Zr6Ti4MgAg (I4/mmm)

Zr6Ti4MgAg was built from Zr3Ti2Ag (P4/mmm) by replacing 50% of the Ag by Cu in an ordered pattern, then replacing Cu by Mg.

How was it computed?
We optimised the atoms and lattice with plane-wave r2SCAN, keeping the symmetry. For comparison we relaxed it with the hybrid HISS and PBEsol.

Computing times, on virtual CPUs of a shared AMD EPYC server
Method | k-points | One run
r2SCAN | 7×7×7 | 1.7 min on 1 CPU
PBEsol | 7×7×7 | 65 s on 1 CPU
r2SCAN+rVV10 | 7×7×7 | 77 s on 1 CPU
HISS | 7×7×7 | 62 s on 16 CPUs
One run is the wall time to compute the 12-atom cell from scratch, at fixed geometry with those k-points, plus any analysis of its bands, orbitals and charges, which differs between methods.

HISS tends to make a metal's bands too wide and its moments too large, so a GGA is often nearer to measurement. HISS is a doubly range-separated hybrid on PBE, with exact exchange only at middle range. The density of states is a broadened average over interpolated bands, and can be 20% or more from the value at the Fermi level itself.

What does the calculation predict?
Property | Method and value
Formation energy (eV/atom) | r2SCAN gives 0.017, PBEsol gives −0.005
Volume per atom (Å³) | r2SCAN gives 20.56, HISS gives 20.74, PBEsol gives 19.76
Bulk modulus (GPa) | PBEsol gives 94
Density of states within 0.4 eV of E_F (states/eV per atom) | r2SCAN gives 1.09, HISS gives 0.79, PBEsol gives 1.13
Highest phonon at Γ (cm⁻¹) | r2SCAN gives 268, PBEsol gives 268

It has no band gap in r2SCAN, and the states at the Fermi level are mainly Zr d and Ti d. It has none in HISS either.

What is known of its stability?
At 0 K, r2SCAN finds no imaginary vibration at the zone centre, though the machine-learned potential PET-MAD-S 1.6 finds it unstable, with imaginary vibration in a supercell of 48 atoms (down to 51i cm⁻¹).

Where are the atoms?
The crystal is tetragonal (I4/mmm). Its primitive cell in POSCAR format:
Zr6Ti4MgAg
1.0
-3.048 3.048 0
-3.048 -3.048 0
3.048 0 13.2777
Ti Zr Mg Ag
4 6 1 1
Direct
0.0832 0.5832 0.1663
0.5831 0.0831 0.1662
0.4168 0.9168 0.8337
0.9169 0.4169 0.8338
0 0 0
0.5 0.5 0
0.1611 0.1611 0.3223
0.6611 0.6611 0.3223
0.3389 0.3389 0.6777
0.8389 0.8389 0.6777
0.25 0.75 0.5
0.75 0.25 0.5